Relaxed structures: PbCdS2

In PbCdS2, every Cd atom was replaced by Be, Mg or Hg. Each began in the structure of PbCdS2, and the atoms and the lattice relaxed within its symmetry.

PbBeS2 (P-6m2), unstable to distortion according to a learned potential, relaxed in r2SCAN+rVV10 (VASP):
{"group": "P-6m2", "cell": {"a": 3.588, "c": 17.76}, "sites": [["Be", "2g", 0, 0, 0.3817], ["Pb", "2i", "2/3", "1/3", 0.1208], ["S", "2g", 0, 0, 0.2102], ["S", "2i", "2/3", "1/3", 0.3857]]}

PbBeS2 (P-6m2), unstable to distortion according to a learned potential, relaxed in rev-vdW-DF2 (VASP):
{"group": "P-6m2", "cell": {"a": 3.601, "c": 17.089}, "sites": [["Be", "2g", 0, 0, 0.3763], ["Pb", "2i", "2/3", "1/3", 0.123], ["S", "2g", 0, 0, 0.2178], ["S", "2i", "2/3", "1/3", 0.3868]]}

PbMgS2 (P-6m2), unstable to distortion according to a learned potential, relaxed in r2SCAN+rVV10 (VASP):
{"group": "P-6m2", "cell": {"a": 4.054, "c": 16.651}, "sites": [["Mg", "2g", 0, 0, 0.3652], ["Pb", "2i", "2/3", "1/3", 0.1189], ["S", "2g", 0, 0, 0.2001], ["S", "2i", "2/3", "1/3", 0.3785]]}

PbHgS2 (P-6m2), unstable to distortion according to a learned potential, relaxed in r2SCAN+rVV10 (VASP):
{"group": "P-6m2", "cell": {"a": 4.159, "c": 17.165}, "sites": [["Hg", "2g", 0, 0, 0.3662], ["Pb", "2i", "2/3", "1/3", 0.1133], ["S", "2g", 0, 0, 0.1881], ["S", "2i", "2/3", "1/3", 0.389]]}

PbMgS2 (P-6m2), held on the lattice of PbCdS2, relaxed in r2SCAN+rVV10 (VASP):
{"group": "P-6m2", "cell": {"a": 4.167, "c": 16.653}, "sites": [["Mg", "2g", 0, 0, 0.3585], ["Pb", "2i", "2/3", "1/3", 0.1186], ["S", "2g", 0, 0, 0.1949], ["S", "2i", "2/3", "1/3", 0.3689]]}

PbMgS2 (P-6m2), held on the lattice of PbCdS2, relaxed in rev-vdW-DF2 (VASP):
{"group": "P-6m2", "cell": {"a": 4.178, "c": 16.669}, "sites": [["Mg", "2g", 0, 0, 0.3596], ["Pb", "2i", "2/3", "1/3", 0.1182], ["S", "2g", 0, 0, 0.196], ["S", "2i", "2/3", "1/3", 0.3721]]}
